Relaxed structures: Ge2SeTe

In Ge2SeTe, one Ge atom in 18 (site 6 of 6) was replaced by Al, In or Bi. All runs used one cell of 36 atoms, in which the atoms and the lattice relaxed.

Ge2SeTe (P3m1), relaxed in r2SCAN (VASP):
{"group": "P3m1", "cell": {"a": 4.058, "c": 21.626}, "sites": [["Ge", "1a", 0, 0, 0.4835], ["Ge", "1a", 0, 0, 0.9924], ["Ge", "1b", "1/3", "2/3", 0.3256], ["Ge", "1b", "1/3", "2/3", 0.8334], ["Ge", "1c", "2/3", "1/3", 0.1501], ["Ge", "1c", "2/3", "1/3", 0.6572], ["Se", "1b", "1/3", "2/3", 0.0918], ["Se", "1c", "2/3", "1/3", 0.4254], ["Se", "1c", "2/3", "1/3", 0.9336], ["Te", "1a", 0, 0, 0.2557], ["Te", "1a", 0, 0, 0.7636], ["Te", "1b", "1/3", "2/3", 0.5876]]}

Al substituting for Ge (site 6 of 6) in Ge2SeTe (P3m1), 1 in 18, relaxed in r2SCAN (VASP):
{"group": "P31m", "cell": {"a": 7.065, "c": 21.216}, "sites": [["Al", "1a", 0, 0, 0.8489], ["Ge", "1a", 0, 0, 0.3243], ["Ge", "2b", "1/3", "2/3", 0.3262], ["Ge", "2b", "1/3", "2/3", 0.8342], ["Ge", "3c", 0, 0.3054, 0.9939], ["Ge", "3c", 0, 0.3355, 0.483], ["Ge", "3c", 0, 0.6534, 0.1499], ["Ge", "3c", 0, 0.6671, 0.6592], ["Se", "1a", 0, 0, 0.0829], ["Se", "2b", "1/3", "2/3", 0.0912], ["Se", "3c", 0, 0.6656, 0.4234], ["Se", "3c", 0, 0.7001, 0.9271], ["Te", "1a", 0, 0, 0.5888], ["Te", "2b", "1/3", "2/3", 0.5875], ["Te", "3c", 0, 0.3217, 0.7689], ["Te", "3c", 0, 0.3354, 0.2537]]}

Al substituting for Ge (site 6 of 6) in Ge2SeTe (P3m1), 1 in 18, relaxed in PBEsol (GPAW):
{"group": "P31m", "cell": {"a": 7.01, "c": 20.049}, "sites": [["Al", "1a", 0, 0, 0.8482], ["Ge", "1a", 0, 0, 0.3309], ["Ge", "2b", "1/3", "2/3", 0.3308], ["Ge", "2b", "1/3", "2/3", 0.8389], ["Ge", "3c", 0, 0.3211, 0.9978], ["Ge", "3c", 0, 0.3332, 0.4864], ["Ge", "3c", 0, 0.6578, 0.153], ["Ge", "3c", 0, 0.6657, 0.6637], ["Se", "1a", 0, 0, 0.0823], ["Se", "2b", "1/3", "2/3", 0.0851], ["Se", "3c", 0, 0.6655, 0.4186], ["Se", "3c", 0, 0.6892, 0.9253], ["Te", "1a", 0, 0, 0.5844], ["Te", "2b", "1/3", "2/3", 0.5839], ["Te", "3c", 0, 0.3258, 0.7636], ["Te", "3c", 0, 0.3333, 0.2505]]}

In substituting for Ge (site 6 of 6) in Ge2SeTe (P3m1), 1 in 18, relaxed in r2SCAN (VASP):
{"group": "P31m", "cell": {"a": 7.031, "c": 21.809}, "sites": [["Ge", "1a", 0, 0, 0.6747], ["Ge", "2b", "1/3", "2/3", 0.172], ["Ge", "2b", "1/3", "2/3", 0.6744], ["Ge", "3c", 0, 0.3348, 0.3455], ["Ge", "3c", 0, 0.3348, 0.848], ["Ge", "3c", 0, 0.6689, 0.5183], ["Ge", "3c", 0, 0.6725, 0.0032], ["In", "1a", 0, 0, 0.1562], ["Se", "1a", 0, 0, 0.9076], ["Se", "2b", "1/3", "2/3", 0.9054], ["Se", "3c", 0, 0.3257, 0.0625], ["Se", "3c", 0, 0.3341, 0.5762], ["Te", "1a", 0, 0, 0.4156], ["Te", "2b", "1/3", "2/3", 0.4151], ["Te", "3c", 0, 0.6586, 0.2395], ["Te", "3c", 0, 0.6663, 0.7441]]}

In substituting for Ge (site 6 of 6) in Ge2SeTe (P3m1), 1 in 18, relaxed in PBEsol (GPAW):
{"group": "P31m", "cell": {"a": 7.015, "c": 20.196}, "sites": [["Ge", "1a", 0, 0, 0.3311], ["Ge", "2b", "1/3", "2/3", 0.3307], ["Ge", "2b", "1/3", "2/3", 0.8378], ["Ge", "3c", 0, 0.3306, 0.4855], ["Ge", "3c", 0, 0.331, 0.9997], ["Ge", "3c", 0, 0.6654, 0.1543], ["Ge", "3c", 0, 0.6673, 0.6611], ["In", "1a", 0, 0, 0.8444], ["Se", "1a", 0, 0, 0.0867], ["Se", "2b", "1/3", "2/3", 0.0876], ["Se", "3c", 0, 0.6658, 0.4183], ["Se", "3c", 0, 0.6664, 0.9317], ["Te", "1a", 0, 0, 0.5802], ["Te", "2b", "1/3", "2/3", 0.5824], ["Te", "3c", 0, 0.3333, 0.2518], ["Te", "3c", 0, 0.3444, 0.7577]]}

Bi substituting for Ge (site 6 of 6) in Ge2SeTe (P3m1), 1 in 18, relaxed in r2SCAN (VASP):
{"group": "P31m", "cell": {"a": 7.035, "c": 21.869}, "sites": [["Bi", "1a", 0, 0, 0.8428], ["Ge", "1a", 0, 0, 0.3257], ["Ge", "2b", "1/3", "2/3", 0.324], ["Ge", "2b", "1/3", "2/3", 0.8321], ["Ge", "3c", 0, 0.3238, 0.9998], ["Ge", "3c", 0, 0.3311, 0.48], ["Ge", "3c", 0, 0.6632, 0.1524], ["Ge", "3c", 0, 0.6676, 0.6528], ["Se", "1a", 0, 0, 0.0923], ["Se", "2b", "1/3", "2/3", 0.0943], ["Se", "3c", 0, 0.6686, 0.4221], ["Se", "3c", 0, 0.6702, 0.9397], ["Te", "1a", 0, 0, 0.5824], ["Te", "2b", "1/3", "2/3", 0.5845], ["Te", "3c", 0, 0.3331, 0.2549], ["Te", "3c", 0, 0.3473, 0.7606]]}

Bi substituting for Ge (site 6 of 6) in Ge2SeTe (P3m1), 1 in 18, relaxed in PBEsol (GPAW) (doubtful: it relaxed to a cell whose proportions differ from the given one's by over 8%):
{"group": "P31m", "cell": {"a": 7.069, "c": 20.124}, "sites": [["Bi", "1a", 0, 0, 0.1568], ["Ge", "1a", 0, 0, 0.6707], ["Ge", "2b", "1/3", "2/3", 0.1586], ["Ge", "2b", "1/3", "2/3", 0.6713], ["Ge", "3c", 0, 0.3294, 0.3412], ["Ge", "3c", 0, 0.3355, 0.8465], ["Ge", "3c", 0, 0.6662, 0.517], ["Ge", "3c", 0, 0.672, 0.9981], ["Se", "1a", 0, 0, 0.9122], ["Se", "2b", "1/3", "2/3", 0.9123], ["Se", "3c", 0, 0.3324, 0.5818], ["Se", "3c", 0, 0.3402, 0.0658], ["Te", "1a", 0, 0, 0.4195], ["Te", "2b", "1/3", "2/3", 0.4173], ["Te", "3c", 0, 0.6498, 0.2415], ["Te", "3c", 0, 0.6669, 0.7487]]}
